Computed properties of AgFeI4 (I-4)

The starting structure is a calculated one, made by putting other elements into a structure from the Materials Project or the Crystallography Open Database and relaxing it with the learned potential PET-OMat.

We optimised the atoms and lattice with plane-wave PBEsol in VASP, keeping the symmetry. For comparison we relaxed it with the machine-learned potential PET-OMat-S, r2SCAN (VASP) and mBEEF (VASP).

Computing times, on virtual CPUs of a shared Intel Xeon server
Method | k-points | One run
PBEsol (VASP) | 5×5×5 | 2.7 min on 2 CPUs
r2SCAN (VASP) | 5×5×5 | 2.9 min on 6 CPUs
mBEEF (VASP) | 5×5×5 | 1.7 min on 16 CPUs
HSE06 (VASP) | 3×3×3 | 3 min on 12 CPUs
r2SCANh (VASP) | 3×3×3 | 3.4 min on 12 CPUs
PET-OMat-S | n/a | under 1 s on 1 CPU
One run is the wall time to compute the 6-atom cell from scratch, at fixed geometry with those k-points, plus any analysis of its bands, orbitals and charges, which differs between methods.

PBEsol often misses the gap of magnetic compounds like this one. The formation energy's elemental references include the I2 molecule. mBEEF is a meta-GGA that was fitted to molecules, solids and adsorption together. Bulk AgFeI4 was computed with parallel spins. At its relaxed geometry under PBEsol, the lower of two antiparallel starts ends about 60 meV per magnetic atom lower, so the moment, gap and stability given are not the ground state's.

Method | Formation energy (eV/atom) | Bulk modulus (GPa) | Shear modulus (GPa)
PBEsol | −0.349 | 9 | 5
PET-OMat-S | −0.367 | 4 | 3
r2SCAN | −0.507 | n/a | n/a
mBEEF | −0.468 | n/a | n/a

PBEsol+DMFT in the program w2dynamics has no result, as it moved more charge than its fixed density allows.

At 0 K, PBEsol finds no imaginary vibration at the zone centre.

data_AgFeI4
_symmetry_space_group_name_H-M 'I-4'
_symmetry_Int_Tables_number 82
_cell_length_a 6.163
_cell_length_b 6.163
_cell_length_c 11.599
_cell_angle_alpha 90
_cell_angle_beta 90
_cell_angle_gamma 90
loop_
_atom_site_label
_atom_site_fract_x
_atom_site_fract_y
_atom_site_fract_z
Fe1 0.5 0 0.25
Ag1 0 0 0
I1 0.2762 0.2582 0.1292

Fe has 4 I at 2.53 Å; Ag has 4 I at 2.77 Å.